Monoclinic Y4Hf3ZrPb4 from first principles

Y4Hf3ZrPb4 was derived from YZrSb (I4/mmm) by replacing 75% of the Zr by Hf in an ordered pattern, then replacing Sb by Pb.

Method
The geometry is from r2SCAN (our DFT code, 500 eV cutoff) under symmetry constraints. Values from the hybrid HSE06 (our DFT code) and PBEsol (our DFT code) follow a separate relaxation.

Computing times, on virtual CPUs of a shared AMD EPYC server
Method | k-points | One run
r2SCAN (our DFT code) | 6×6×6 | 2.1 min on 2 CPUs
PBEsol (our DFT code) | 6×6×6 | 2.2 min on 1 CPU
MS-PBEl (VASP) | 6×6×6 | not given
HSE06 (our DFT code) | 6×6×6 | 94 s on 16 CPUs
HISS (our DFT code) | 6×6×6 | 98 s on 16 CPUs
One run is the wall time to compute the 12-atom cell from scratch, at fixed geometry with those k-points, plus any analysis of its bands, orbitals and charges, which differs between methods.

HSE06 tends to make a metal's bands too wide and its moments too large, so a GGA is often nearer to measurement. The density of states is a broadened average over interpolated bands, and can be 20% or more from the value at the Fermi level itself.

Properties
Property | Method and value
Formation energy (eV/atom) | r2SCAN gives −0.460, HSE06 gives −0.442, PBEsol gives −0.389
Volume per atom (Å³) | r2SCAN gives 26.54, HSE06 gives 26.61, PBEsol gives 25.52
Bulk modulus (GPa) | PBEsol gives 76
Density of states within 0.4 eV of E_F (states/eV per atom) | r2SCAN gives 1.09, HSE06 gives 0.94, PBEsol gives 1.12
Shear modulus (GPa) | PBEsol gives 34

It has no band gap in r2SCAN, and the states at the Fermi level are mainly Y d and Hf d. It has none in HSE06 or HISS either.

Stability
At 0 K, r2SCAN finds a vibration that is very soft or unstable, though PBEsol finds no imaginary vibration at the zone centre.

Structure
The crystal is monoclinic (C2/m). Its primitive cell in POSCAR format:
Y4Hf3ZrPb4
1.0
-4.3955 4.3638 0
-4.3954 -4.3637 0
2.1977 2.1818 8.3008
Y Zr Hf Pb
4 1 3 4
Direct
0.9997 0.1714 0.3416
0.5003 0.6702 0.3416
0.5003 0.3286 0.6584
0.9997 0.8298 0.6584
0.75 0.25 0
0.25 0.75 0
0.25 0.25 0
0.75 0.75 0
0.0008 0.3664 0.731
0.4992 0.8646 0.731
0.4992 0.1336 0.269
0.0008 0.6354 0.269